Relaxed structures: Sr3Cr2O8

One point defect at a time was put into Sr3Cr2O8: O vacancy (2-fold site); N interstitial. The perfect cell has 26 atoms. Its lattice was held, and the atoms relaxed.

A neutral O vacancy (2-fold site) in Sr3Cr2O8 (R-3m), 26-atom cell, spin-polarized, relaxed in r2SCAN:
25
Lattice="2.7774 4.8105 0 -2.7774 4.8105 0 -2.7774 -1.6035 13.4502" pbc="T T T"
Sr 0 0 0.003
O 0 6.414 0.206
Cr 0 3.207 1.466
O 0 1.605 2.063
O -1.387 4.008 2.063
O 1.387 4.008 2.063
Sr 0 6.414 2.627
Sr -2.777 4.811 4.016
O -1.4 2.399 4.69
O 0 4.824 4.69
O -1.377 7.209 4.69
Cr 0 3.207 5.248
Sr -2.777 1.604 6.782
O 0 3.207 6.939
Cr -2.777 4.811 8.307
O -1.431 0.826 8.747
O -2.777 3.158 8.747
O -1.347 5.637 8.747
Sr 0 3.207 9.333
Sr -2.777 1.604 10.788
O -4.153 4.016 11.397
O -1.402 4.016 11.397
O -2.777 6.399 11.397
Cr -2.777 4.811 11.981
O -2.777 1.604 13.237

A neutral N interstitial in Sr3Cr2O8 (R-3m), 26-atom cell, spin-polarized, relaxed in r2SCAN:
{"group": "R-3m", "cell": {"a": 5.555, "c": 40.351}, "sites": [["Cr", "6c", 0, 0, 0.0467], ["Cr", "6c", 0, 0, 0.4541], ["N", "3a", 0, 0, 0], ["O", "6c", 0, 0, 0.0895], ["O", "6c", 0, 0, 0.4131], ["O", "18h", 0.0049, 0.5024, 0.1354], ["O", "18h", 0.0182, 0.5091, 0.3716], ["Sr", "6c", 0, 0, 0.1481], ["Sr", "6c", 0, 0, 0.2471], ["Sr", "6c", 0, 0, 0.3529]]}

A neutral N interstitial in Sr3Cr2O8 (R-3m), 26-atom cell, spin-polarized, relaxed in PBEsol:
{"group": "R-3m", "cell": {"a": 5.514, "c": 40.147}, "sites": [["Cr", "6c", 0, 0, 0.0457], ["Cr", "6c", 0, 0, 0.4574], ["N", "3b", 0, 0, 0.5], ["O", "6c", 0, 0, 0.0863], ["O", "6c", 0, 0, 0.4127], ["O", "18h", 0.0047, 0.5023, 0.6358], ["O", "18h", 0.0284, 0.5142, 0.8713], ["Sr", "6c", 0, 0, 0.1484], ["Sr", "6c", 0, 0, 0.2518], ["Sr", "6c", 0, 0, 0.3543]]}
